Tetragonal AuScSi2N4 from first principles

AuScSi2N4 was modelled from AuInGe2N4 (I-4; itself made from CdGeN2 by substitution) by replacing In by Sc, then replacing Ge by Si.

Our DFT code relaxed the cell in PBEsol, with our DFT code's soft PAW datasets, plane waves to 420 eV, Gaussian smearing of 0.02 eV. That geometry also served for the hybrid HSE06+D3(BJ)-ATM (our DFT code) and LAK (VASP). A copy was also relaxed with the machine-learned potential PET-OMat-S.

Computing times, on virtual CPUs of a shared Intel Xeon (Granite Rapids) server
Method | k-points | One run
PBEsol (our DFT code) | 8×8×8 | 75 s on 1 CPU
LAK (VASP) | 8×8×8 | not given
HSE06+D3(BJ)-ATM (our DFT code) | 4×4×4 | 2.4 min on 1 CPU
PET-OMat-S | n/a | under 1 s on 1 CPU
One run is the wall time to compute the 8-atom cell from scratch, at fixed geometry with those k-points, plus any analysis of its bands, orbitals and charges, which differs between methods.

The HSE06+D3(BJ)-ATM k-mesh misses a band edge, which was reached by a step of 0.13 eV along the PBEsol bands.

Band gap (eV): PBEsol gives 1.23, HSE06+D3(BJ)-ATM gives 2.32, LAK gives 1.72
Formation energy (eV/atom): PBEsol gives −0.971, PET-OMat-S gives −0.883
Volume per atom (Å³): PBEsol gives 11.32, PET-OMat-S gives 11.66
Mean static permittivity: PBEsol gives 13.9
Bulk modulus (GPa): PBEsol gives 209, PET-OMat-S gives 189
Harmonic-mean electron mass (m_e): PBEsol gives 0.385, LAK gives 0.387

In PBEsol the gap is indirect; the valence edge is mainly N p and Au d; the conduction edge is mainly N s and Au s.

At 0 K, PBEsol finds no imaginary vibration at the zone centre.

The crystal is tetragonal (I-4). Its primitive cell in fractional coordinates:
a, b, c = 5.3, 5.3, 5.3 Å; α, β, γ = 127.63°, 127.63°, 77.22°
N 0.0501 0.6193 0.9067
N 0.7126 0.1433 0.0933
N 0.8567 0.9499 0.5693
N 0.3807 0.2874 0.4307
Si 0.75 0.25 0.5
Si 0 0 0
Sc 0.5 0.5 0
Au 0.25 0.75 0.5

Sc has 4 N at 2.15 Å; Si has 4 N at 1.74 to 1.76 Å; Au has 4 N at 2.26 Å.